Relaxed structures: Si2SbAsTe5

The Si and Sb atoms of Si2SbAsTe5 were arranged in different patterns on the sites that they share. All patterns used one cell of 18 atoms with 6 of these sites, and the atoms and the lattice relaxed.

Si2SbAsTe5 (P3m1), P3m1 order with 20% unlike pairs, relaxed in rev-vdW-DF2 (VASP):
{"group": "P3m1", "cell": {"a": 4.148, "c": 16.754}, "sites": [["As", "1a", 0, 0, 0.8131], ["Sb", "1a", 0, 0, 0.1825], ["Si", "1b", "1/3", "2/3", 0.4054], ["Si", "1c", "2/3", "1/3", 0.6054], ["Te", "1a", 0, 0, 0.5041], ["Te", "1b", "1/3", "2/3", 0.0746], ["Te", "1b", "1/3", "2/3", 0.7008], ["Te", "1c", "2/3", "1/3", 0.3079], ["Te", "1c", "2/3", "1/3", 0.9062]]}

Si2SbAsTe5 (P3m1), P3m1 order with 40% unlike pairs, relaxed in rev-vdW-DF2 (VASP):
{"group": "P3m1", "cell": {"a": 4.136, "c": 16.884}, "sites": [["As", "1c", "2/3", "1/3", 0.1775], ["Sb", "1a", 0, 0, 0.6078], ["Si", "1b", "1/3", "2/3", 0.3853], ["Si", "1c", "2/3", "1/3", 0.8327], ["Te", "1a", 0, 0, 0.291], ["Te", "1a", 0, 0, 0.9167], ["Te", "1b", "1/3", "2/3", 0.0858], ["Te", "1b", "1/3", "2/3", 0.718], ["Te", "1c", "2/3", "1/3", 0.4853]]}

Si2SbAsTe5 (P3m1), P3m1 order with 30% unlike pairs, relaxed in rev-vdW-DF2 (VASP):
{"group": "P3m1", "cell": {"a": 4.135, "c": 33.839}, "sites": [["As", "1a", 0, 0, 0.4138], ["As", "1a", 0, 0, 0.9131], ["Sb", "1b", "1/3", "2/3", 0.6982], ["Sb", "1c", "2/3", "1/3", 0.2984], ["Si", "1a", 0, 0, 0.0847], ["Si", "1a", 0, 0, 0.586], ["Si", "1b", "1/3", "2/3", 0.1866], ["Si", "1c", "2/3", "1/3", 0.8093], ["Te", "1a", 0, 0, 0.2429], ["Te", "1a", 0, 0, 0.7594], ["Te", "1b", "1/3", "2/3", 0.0432], ["Te", "1b", "1/3", "2/3", 0.3582], ["Te", "1b", "1/3", "2/3", 0.5441], ["Te", "1b", "1/3", "2/3", 0.8563], ["Te", "1c", "2/3", "1/3", 0.1439], ["Te", "1c", "2/3", "1/3", 0.4598], ["Te", "1c", "2/3", "1/3", 0.6432], ["Te", "1c", "2/3", "1/3", 0.9588]]}

Si2SbAsTe5 (P3m1), P3m1 order with 10% unlike pairs, relaxed in rev-vdW-DF2 (VASP):
{"group": "P3m1", "cell": {"a": 4.135, "c": 33.405}, "sites": [["As", "1a", 0, 0, 0.3987], ["As", "1a", 0, 0, 0.9225], ["Sb", "1a", 0, 0, 0.5777], ["Sb", "1b", "1/3", "2/3", 0.7042], ["Si", "1a", 0, 0, 0.0906], ["Si", "1b", "1/3", "2/3", 0.193], ["Si", "1c", "2/3", "1/3", 0.2945], ["Si", "1c", "2/3", "1/3", 0.8165], ["Te", "1a", 0, 0, 0.2483], ["Te", "1a", 0, 0, 0.7635], ["Te", "1b", "1/3", "2/3", 0.0475], ["Te", "1b", "1/3", "2/3", 0.3463], ["Te", "1b", "1/3", "2/3", 0.5235], ["Te", "1b", "1/3", "2/3", 0.862], ["Te", "1c", "2/3", "1/3", 0.1485], ["Te", "1c", "2/3", "1/3", 0.4484], ["Te", "1c", "2/3", "1/3", 0.646], ["Te", "1c", "2/3", "1/3", 0.9681]]}
